Crystal record: MgGeSbBi (R3m)

MgGeSbBi was built from ZnGeSbBi (R3m; itself made from GaBi by substitution) by replacing Zn by Mg.

Method
We optimised the atoms and lattice with plane-wave PBEsol in VASP, keeping the symmetry. For comparison we relaxed it with the machine-learned potential MACE-MPA-0.

Computing times, on virtual CPUs of a shared server
Method | k-points | One run
PBEsol (VASP) | 10×10×10 | 4.6 min on 1 CPU
MACE-MPA-0 | n/a | under 1 s on 1 CPU
One run is the wall time to compute the 4-atom cell from scratch, at fixed geometry with those k-points, plus any analysis of its bands, orbitals and charges, which differs between methods.

The density of states is a broadened average over interpolated bands, and can be 20% or more from the value at the Fermi level itself. The Fermi velocity is from interpolated bands, which at times puts it 10 to 20% too low.

Structure
The crystal is trigonal, R3m (No. 160, hexagonal axes), with a = 4.562 Å, c = 21.958 Å. Its sites are Mg 3a (0, 0, 0.1360); Ge 3a (0, 0, 0.6161); Sb 3a (0, 0, 0.4975); Bi 3a (0, 0, 0.0003).

Properties
Property | Method and value
Formation energy (eV/atom) | PBEsol gives 0.083, MACE-MPA-0 gives 0.009
Volume per atom (Å³) | PBEsol gives 32.98, MACE-MPA-0 gives 34.47
Bulk modulus (GPa) | MACE-MPA-0 gives 34
Density of states at E_F (states/eV per atom) | PBEsol gives 0.29
Mean Fermi velocity (10⁵ m/s) | PBEsol gives 3.8

It has no band gap in PBEsol, and the states at the Fermi level are mainly Sb p and Bi p.

Stability
At 0 K, MACE-MPA-0 finds no imaginary vibration in a supercell of 32 atoms. In PBEsol it is unstable against its elements.